Relaxed structures: AuAg3

Films of AuAg3 were cut with (001), (010) or (110) faces. Each has the bulk's composition, and bare surfaces. Indices refer to the conventional cell of the ordered crystal (Cmcm). On the hexagonal axes of the simpler crystal in which Ag and Au aren't told apart, (001) is of the type {0001}, (010) is of the type {10-10} and (110) is of the type {10-10}. The in-plane lattice was held at the bulk's, and all atoms relaxed.

AuAg3 (Cmcm), relaxed in r2SCAN (VASP):
{"group": "Cmcm", "cell": {"a": 5.805, "b": 10.057, "c": 4.773}, "sites": [["Ag", "4c", 0, 0.0834, 0.25], ["Ag", "8g", 0.2499, 0.1663, 0.75], ["Au", "4c", 0, 0.4153, 0.75]]}

AuAg3 (Cmcm), relaxed in PBEsol (VASP):
{"group": "Cmcm", "cell": {"a": 5.723, "b": 9.936, "c": 4.713}, "sites": [["Ag", "4c", 0, 0.0832, 0.25], ["Ag", "8g", 0.2499, 0.1667, 0.75], ["Au", "4c", 0, 0.416, 0.75]]}

The (001) surface of AuAg3 (Cmcm), 9.4 Å film, relaxed in r2SCAN (VASP):
16
Lattice="5.8054 0 0 -2.9027 5.0282 0 0 0 20.068" pbc="T T F"
Ag 1.448 1.665 6.49
Ag 4.358 1.665 6.49
Au 0 4.163 6.512
Ag 2.903 4.181 6.463
Ag 0 0.833 8.852
Au 2.903 0.86 8.866
Ag -1.46 3.352 8.857
Ag 1.46 3.352 8.857
Ag 1.442 1.676 11.211
Ag 4.363 1.676 11.211
Au 0 4.168 11.202
Ag 2.903 4.195 11.216
Ag 0 0.847 13.605
Au 2.903 0.865 13.556
Ag -1.455 3.363 13.578
Ag 1.455 3.363 13.578

The (001) surface of AuAg3 (Cmcm), 9.4 Å film, relaxed in PBEsol (VASP):
16
Lattice="5.7225 0 0 -2.8612 4.9678 0 0 0 20.068" pbc="T T F"
Ag 1.427 1.65 6.529
Ag 4.295 1.65 6.529
Ag 2.861 4.134 6.511
Au 0 4.12 6.552
Ag 0 0.823 8.866
Au 2.861 0.844 8.876
Ag -1.438 3.31 8.87
Ag 1.438 3.31 8.87
Ag 1.423 1.658 11.198
Ag 4.299 1.658 11.198
Au 0 4.124 11.192
Ag 2.861 4.145 11.203
Au 2.861 0.848 13.516
Ag -1.434 3.318 13.539
Ag 1.434 3.318 13.539
Ag 0 0.834 13.557

The (010) surface of AuAg3 (Cmcm), 9.9 Å film, relaxed in r2SCAN (VASP):
16
Lattice="4.7732 0 0 0 5.8054 0 0 0 21.2801" pbc="T T F"
Ag 3.58 0 6.493
Au 3.58 2.903 6.591
Ag 1.193 1.45 7.223
Ag 1.193 4.355 7.223
Ag 3.58 1.437 8.987
Ag 3.58 4.368 8.987
Au 1.193 0 9.778
Ag 1.193 2.903 9.802
Au 3.58 0 11.503
Ag 3.58 2.903 11.478
Ag 1.193 1.437 12.293
Ag 1.193 4.368 12.293
Ag 3.58 1.45 14.058
Ag 3.58 4.355 14.058
Au 1.193 2.903 14.689
Ag 1.193 0 14.787

The (010) surface of AuAg3 (Cmcm), 9.9 Å film, relaxed in PBEsol (VASP):
16
Lattice="4.7131 0 0 0 5.7225 0 0 0 21.2801" pbc="T T F"
Ag 3.535 0 6.548
Au 3.535 2.861 6.634
Ag 1.178 1.431 7.274
Ag 1.178 4.291 7.274
Ag 3.535 1.418 9.004
Ag 3.535 4.304 9.004
Au 1.178 0 9.797
Ag 1.178 2.861 9.815
Au 3.535 0 11.484
Ag 3.535 2.861 11.465
Ag 1.178 1.418 12.276
Ag 1.178 4.304 12.276
Ag 3.535 1.431 14.006
Ag 3.535 4.291 14.006
Au 1.178 2.861 14.647
Ag 1.178 0 14.732

The (110) surface of AuAg3 (Cmcm), 9.9 Å film, relaxed in r2SCAN (VASP):
16
Lattice="4.7732 0 0 0 5.8059 0 0 0 22.0903" pbc="T T F"
Ag 3.58 3.618 6.545
Au 3.58 0.72 6.612
Ag 1.193 0.716 8.055
Ag 1.193 3.618 8.072
Ag 3.58 2.179 8.979
Ag 3.58 5.051 8.991
Ag 1.193 2.161 10.602
Au 1.193 5.087 10.599
Ag 3.58 0.716 11.488
Au 3.58 3.596 11.491
Ag 1.193 0.698 13.111
Ag 1.193 3.632 13.099
Ag 3.58 2.161 14.036
Ag 3.58 5.065 14.018
Au 1.193 2.157 15.478
Ag 1.193 5.065 15.545

The (110) surface of AuAg3 (Cmcm), 9.9 Å film, relaxed in PBEsol (VASP):
16
Lattice="4.7131 0 0 0 5.7328 0 0 0 22.0903" pbc="T T F"
Ag 3.535 3.573 6.598
Au 3.535 0.712 6.659
Ag 1.178 0.703 8.091
Ag 1.178 3.569 8.109
Ag 3.535 2.149 9.006
Ag 3.535 4.989 9.014
Ag 1.178 2.134 10.607
Au 1.178 5.016 10.604
Ag 3.535 0.707 11.483
Au 3.535 3.558 11.486
Ag 1.178 0.692 13.085
Ag 1.178 3.585 13.076
Ag 3.535 2.137 13.999
Ag 3.535 5.004 13.981
Au 1.178 2.129 15.431
Ag 1.178 5.001 15.492
